Orthorhombic CoPtB from first principles

This crystal was derived from CoNiB (Ima2; itself made from Ni2B by substitution) by replacing Ni by Pt.

How was it computed?
Structure relaxed by PBEsol in the program VASP. Relaxed separately: the machine-learned potential PET-OMat-S.

Computing times, on virtual CPUs of a shared server
Method | k-points | One run
PBEsol (VASP) | 11×11×11 | not given
r2SCAN (GPAW) | 11×11×11 | 4.7 min on 8 CPUs
PET-OMat-S | n/a | under 1 s on 1 CPU
One run is the wall time to compute the 6-atom cell from scratch, at fixed geometry with those k-points, plus any analysis of its bands, orbitals and charges, which differs between methods.

A machine-learned potential finds that this structure, once disturbed, distorts and gains at least 20 meV per atom. The density of states is a broadened average over interpolated bands, and can be 20% or more from the value at the Fermi level itself. The properties listed below are for a state with no moment on Co.

Where are the atoms?
data_CoPtB
_symmetry_space_group_name_H-M 'Ima2'
_symmetry_Int_Tables_number 46
_cell_length_a 4.46
_cell_length_b 5.31
_cell_length_c 5.232
_cell_angle_alpha 90
_cell_angle_beta 90
_cell_angle_gamma 90
loop_
_atom_site_label
_atom_site_fract_x
_atom_site_fract_y
_atom_site_fract_z
B1 0 0 0.2647
Co1 0.25 0.6447 0.0501
Pt1 0.25 0.3507 0.4352

What does the calculation predict?
Property | PBEsol | PET-OMat-S
Formation energy (eV/atom) | −0.123 | −0.091
Volume per atom (Å³) | 10.33 | 10.74
Density of states at E_F (states/eV per atom) | 0.89 | n/a

It has no band gap in PBEsol, and the states at the Fermi level are mainly Co d and Pt d. Local-orbital BLYP in the program SIESTA disagrees on the volume per atom, giving 11.54 Å³.

What is known of its stability?
At 0 K, PET-OMat-S finds it unstable against strain.